Relaxed structures: ZrTiSeTe3

In ZrTiSeTe3, one Ti atom in 4 was replaced by Al or In. All runs used one cell of 24 atoms, in which the atoms and the lattice relaxed.

ZrTiSeTe3 (Pm), relaxed in rVV10:
{"group": "Pm", "cell": {"a": 6.601, "b": 3.86, "c": 6.7, "beta": 90.07}, "sites": [["Se", "1b", 0.2306, 0.5, 0.1552], ["Te", "1a", 0.2789, 0, 0.6792], ["Te", "1a", 0.7251, 0, 0.323], ["Te", "1b", 0.7434, 0.5, 0.8426], ["Ti", "1a", 0.0131, 0, 0.0075], ["Zr", "1b", 0.0089, 0.5, 0.4924]]}

Al substituting for Ti in ZrTiSeTe3 (Pm), 1 in 4, relaxed in r2SCAN+D3(BJ):
24
Lattice="-6.6668 0 -6.5815 6.6615 0 -6.5479 -0.0027 -7.66 -6.5647" pbc="T T T"
Se 1.021 -5.753 -14.619
Zr -3.399 -5.743 -13.204
Zr 3.277 -5.742 -13.196
Ti 0.047 -3.852 -13.227
Te -1.046 -5.745 -11.472
Te 5.594 -5.709 -11.473
Te -1.07 -1.951 -11.49
Te -4.521 -3.826 -11.369
Te 2.143 -3.834 -11.353
Te -2.13 -3.828 -8.382
Te 4.534 -3.832 -8.366
Te -2.136 0 -8.378
Te 4.526 0 -8.351
Se 1.023 -1.907 -8.055
Se 1.03 -5.753 -8.022
Se -5.634 -1.907 -8.039
Ti 0.049 -3.808 -6.663
Zr -3.397 -1.917 -6.639
Zr 3.28 -1.918 -6.631
Al -6.618 0 -6.604
Ti 0.035 0 -6.64
Te -1.043 -1.915 -4.907
Te -4.47 0 -4.783
Te 2.152 0 -4.79

Al substituting for Ti in ZrTiSeTe3 (Pm), 1 in 4, relaxed in rVV10:
24
Lattice="-6.7556 0 -6.5982 6.7426 0 -6.5569 -0.0065 -7.7573 -6.5776" pbc="T T T"
Se 1.026 -5.831 -14.679
Ti 0.045 -3.914 -13.262
Zr -3.449 -5.811 -13.232
Zr 3.297 -5.812 -13.217
Te -1.066 -5.819 -11.472
Te 5.654 -5.772 -11.478
Te -1.096 -1.985 -11.498
Te -4.585 -3.875 -11.363
Te 2.164 -3.882 -11.342
Te -2.162 -3.879 -8.421
Te 4.587 -3.878 -8.4
Te -2.171 0 -8.416
Te 4.566 0 -8.381
Se 1.048 -5.815 -8.06
Se -5.701 -1.942 -8.081
Se 1.033 -1.927 -8.101
Ti 0.052 -3.843 -6.684
Zr -3.442 -1.946 -6.654
Ti 0.032 0 -6.656
Zr 3.304 -1.945 -6.639
Al -6.7 0 -6.616
Te -1.06 -1.938 -4.895
Te -4.515 0 -4.765
Te 2.174 0 -4.768

In substituting for Ti in ZrTiSeTe3 (Pm), 1 in 4, relaxed in r2SCAN+D3(BJ):
24
Lattice="-6.6752 0 -6.6123 6.6812 0 -6.5906 0.003 -7.7641 -6.6015" pbc="T T T"
Se 1.038 -5.852 -14.68
Zr -3.407 -5.81 -13.301
Zr 3.308 -5.823 -13.258
Ti 0.079 -3.936 -13.316
In -0.027 0 -13.146
Te -1.029 -5.842 -11.56
Te 5.558 -5.628 -11.47
Te -4.518 -3.889 -11.454
Te -1.12 -2.136 -11.48
Te 2.16 -3.875 -11.443
Te 4.439 0 -8.462
Te -2.125 -3.898 -8.399
Te 4.553 -3.866 -8.389
Te -2.144 0 -8.41
Se 1.093 -5.68 -8.137
Se -5.585 -2.084 -8.148
Se 1.035 -1.912 -8.078
Ti 0.076 -3.828 -6.715
Zr -3.41 -1.954 -6.7
Zr 3.305 -1.941 -6.657
Ti 0.039 0 -6.672
Te -1.032 -1.922 -4.958
Te -4.368 0 -4.787
Te 2.185 0 -4.831

In substituting for Ti in ZrTiSeTe3 (Pm), 1 in 4, relaxed in rVV10:
24
Lattice="-6.7657 0 -6.6126 6.7684 0 -6.5874 0.0014 -7.878 -6.6" pbc="T T T"
Se 1.049 -5.946 -14.709
Zr -3.457 -5.887 -13.305
Ti 0.091 -4.005 -13.328
Zr 3.335 -5.909 -13.248
In -0.044 0 -13.114
Te -1.044 -5.931 -11.536
Te -1.151 -2.196 -11.453
Te 5.616 -5.682 -11.44
Te -4.582 -3.95 -11.421
Te 2.185 -3.928 -11.409
Te 4.478 0 -8.483
Te -2.152 -3.963 -8.416
Te 4.615 -3.915 -8.403
Te -2.18 0 -8.434
Se 1.12 -5.74 -8.167
Se -5.647 -2.138 -8.18
Se 1.048 -1.932 -8.109
Ti 0.09 -3.873 -6.728
Zr -3.458 -1.991 -6.705
Ti 0.035 0 -6.674
Zr 3.334 -1.969 -6.648
Te -1.045 -1.947 -4.936
Te -4.406 0 -4.757
Te 2.213 0 -4.797
